Relaxed structures: ZnTe

Films of ZnTe with (10-10) faces were cut to different thicknesses. Each has the bulk's composition, and bare surfaces. The in-plane lattice was held at the bulk's, and all atoms relaxed.

The (10-10) surface of ZnTe (P63mc), 3.7 Å film, relaxed in PBEsol (VASP):
8
Lattice="4.2865 0 0 0 14.049 0 0 0 15.4683" pbc="T T F"
Te 2.143 2.671 6.537
Te 0 12.816 6.494
Zn 2.143 0.13 6.861
Zn 0 3.7 7.503
Zn 0 10.725 7.965
Zn 2.143 7.155 8.607
Te 2.143 9.695 8.931
Te 0 5.792 8.974

The (10-10) surface of ZnTe (P63mc), 7.4 Å film, relaxed in PBEsol (VASP):
16
Lattice="4.2865 0 0 0 14.049 0 0 0 19.1707" pbc="T T F"
Te 0 13.239 6.231
Zn 0 10.911 7.111
Zn 2.143 0.032 7.522
Te 2.143 2.641 7.549
Te 2.143 9.566 7.657
Zn 2.143 7.127 8.427
Zn 0 3.211 8.866
Te 0 5.957 9.134
Te 2.143 12.981 10.036
Zn 2.143 10.235 10.305
Zn 0 0.103 10.744
Te 0 2.542 11.514
Zn 0 7.056 11.648
Te 0 9.666 11.621
Zn 2.143 3.886 12.06
Te 2.143 6.214 12.94

The (10-10) surface of ZnTe (P63mc), 11.1 Å film, relaxed in PBEsol (VASP):
24
Lattice="4.2865 0 0 0 14.049 0 0 0 22.8732" pbc="T T F"
Te 0 13.285 6.248
Zn 0 10.964 7.112
Te 2.143 2.671 7.492
Zn 2.143 0.064 7.556
Te 2.143 9.634 7.713
Zn 2.143 7.178 8.428
Zn 0 3.121 8.849
Te 0 5.933 9.024
Te 2.143 13.162 10.093
Zn 2.143 10.546 10.28
Te 0 2.553 11.431
Te 0 9.577 11.442
Zn 0 13.965 11.374
Zn 0 6.94 11.499
Zn 2.143 3.521 12.593
Te 2.143 6.137 12.78
Te 0 12.958 13.849
Zn 0 10.145 14.024
Zn 2.143 0.154 14.446
Te 2.143 2.609 15.16
Zn 2.143 7.089 15.318
Te 2.143 9.696 15.382
Zn 0 3.939 15.762
Te 0 6.26 16.625
